Relaxed structures: MoS2

The amount of As in strained MoS2 was varied, by putting it in place of one S atom in cells of 24 and 6 atoms. In each cell the atoms and the lattice normal to the strained plane relaxed.

As substituting for S in MoS2 (P63/mmc), under +2% of biaxial strain in the (0001) plane, 6.25% As, relaxed in PBE+D3(BJ) (VASP):
{"group": "P3m1", "cell": {"a": 6.422, "c": 11.832}, "sites": [["As", "1a", 0, 0, 0.6062], ["Mo", "1a", 0, 0, 0.2503], ["Mo", "1c", "2/3", "1/3", 0.7492], ["Mo", "3d", 0, 0.5, 0.2515], ["Mo", "3d", 0.1682, 0.3364, 0.7504], ["S", "1a", 0, 0, 0.8776], ["S", "1c", "2/3", "1/3", 0.121], ["S", "1c", "2/3", "1/3", 0.3816], ["S", "3d", 0.0007, 0.5004, 0.6206], ["S", "3d", 0.1657, 0.3314, 0.3814], ["S", "3d", 0.167, 0.3341, 0.1205], ["S", "3d", 0.5016, 0.0032, 0.8803]]}

As substituting for S in MoS2 (P63/mmc), under +2% of biaxial strain in the (0001) plane, 25% As, spin-polarized, relaxed in PBE+D3(BJ) (VASP) (doubtful):
6
Lattice="3.211 0 0 -1.6055 2.7808 0 0 0 11.9915" pbc="T T T"
S 1.605 0.927 1.45
Mo 0 1.854 2.993
S 1.605 0.927 4.54
As 0 1.854 7.278
Mo 1.605 0.927 9.105
S 0 1.854 10.609
